Relaxed structures: V2Sn2S3Se5

Sheets with different numbers of (100) layers were taken from layered V2Sn2S3Se5, stacked as in the bulk. Indices refer to the conventional cell of the ordered crystal (Cm). Each sheet stands free in vacuum, and its atoms and in-plane lattice relaxed.

V2Sn2S3Se5 (Cm), spin-polarized, relaxed in r2SCAN+D3(BJ) (doubtful):
{"group": "Cm", "cell": {"a": 13.566, "b": 3.573, "c": 12.515, "beta": 118.32}, "sites": [["S", "2a", 0.1167, 0.5, 0.6435], ["S", "2a", 0.3806, 0.5, 0.6094], ["S", "2a", 0.3844, 0, 0.8348], ["Se", "2a", 0.1247, 0, 0.8759], ["Se", "2a", 0.1259, 0, 0.4226], ["Se", "2a", 0.1333, 0.5, 0.1527], ["Se", "2a", 0.3637, 0.5, 0.0923], ["Se", "2a", 0.377, 0, 0.374], ["Sn", "2a", 0.4978, 0, 0.2549], ["Sn", "2a", 0.4989, 0.5, 0.9872], ["V", "2a", 0.4979, 0, 0.7263], ["V", "2a", 0.499, 0.5, 0.5265]]}

A sheet of V2Sn2S3Se5 (Cm), 1 layer, spin-polarized, relaxed in rVV10:
12
Lattice="3.5558 0 0 0 12.7241 0 0 0 16.3589" pbc="T T F"
Se 1.778 11.591 6.474
Se 0 2.434 6.624
Se 0 8.092 6.62
S 1.778 5.26 6.733
Sn 0 0.175 8.126
V 0 5.981 8.126
Sn 1.778 9.437 8.217
V 1.778 3.5 8.265
S 1.778 1.423 9.545
S 0 4.232 9.652
Se 1.778 7.137 9.685
Se 0 10.721 9.859

A sheet of V2Sn2S3Se5 (Cm), 1 layer, spin-polarized, relaxed in r2SCAN+D3(BJ) (doubtful):
12
Lattice="3.5664 0 0 0 12.4643 0 0 0 16.3589" pbc="T T F"
Se 1.783 11.39 6.548
Se 0 2.349 6.628
Se 0 8.022 6.673
S 1.783 5.203 6.771
Sn 0 0.147 8.132
V 1.783 3.389 8.19
V 0 5.906 8.159
Sn 1.783 9.268 8.239
S 1.783 1.307 9.513
S 0 4.104 9.581
Se 1.783 7.009 9.673
Se 0 10.459 9.818

A sheet of V2Sn2S3Se5 (Cm), 2 layers, spin-polarized, relaxed in rVV10:
24
Lattice="3.5451 0 0 0 12.7547 0 0 0 22.2416" pbc="T T F"
Se 1.773 11.631 6.372
Se 0 8.042 6.54
Se 0 2.465 6.613
S 1.773 5.249 6.708
Sn 0 0.173 8.057
V 0 5.959 8.129
Sn 1.773 9.457 8.082
V 1.773 3.526 8.266
S 1.773 1.422 9.494
Se 1.773 7.153 9.611
S 0 4.214 9.656
Se 0 10.736 9.752
Se 0 8.509 12.469
S 0 2.177 12.6
Se 1.773 5.01 12.575
Se 1.773 12.078 12.563
V 1.773 2.868 14.005
V 0 0.437 14.142
Sn 1.773 9.836 14.128
Sn 0 6.362 14.2
S 1.773 1.131 15.545
S 0 11.112 15.502
Se 0 4.003 15.581
Se 1.773 7.637 15.855

A sheet of V2Sn2S3Se5 (Cm), 2 layers, spin-polarized, relaxed in r2SCAN+D3(BJ) (doubtful):
24
Lattice="3.5679 0 0 0 12.4823 0 0 0 22.2416" pbc="T T F"
Se 1.784 11.501 6.453
Se 0 2.432 6.596
Se 0 8.067 6.585
S 1.784 5.264 6.744
Sn 0 0.215 8.06
Sn 1.784 9.353 8.096
V 1.784 3.461 8.163
V 0 5.976 8.155
S 1.784 1.364 9.461
S 0 4.164 9.559
Se 1.784 7.11 9.595
Se 0 10.527 9.696
Se 0 8.295 12.545
Se 1.784 4.931 12.621
Se 1.784 11.702 12.588
S 0 2.095 12.672
V 0 0.29 14.095
V 1.784 2.799 14.062
Sn 1.784 9.517 14.133
Sn 0 6.168 14.206
S 1.784 1.007 15.494
S 0 10.701 15.48
Se 0 3.887 15.592
Se 1.784 7.346 15.797
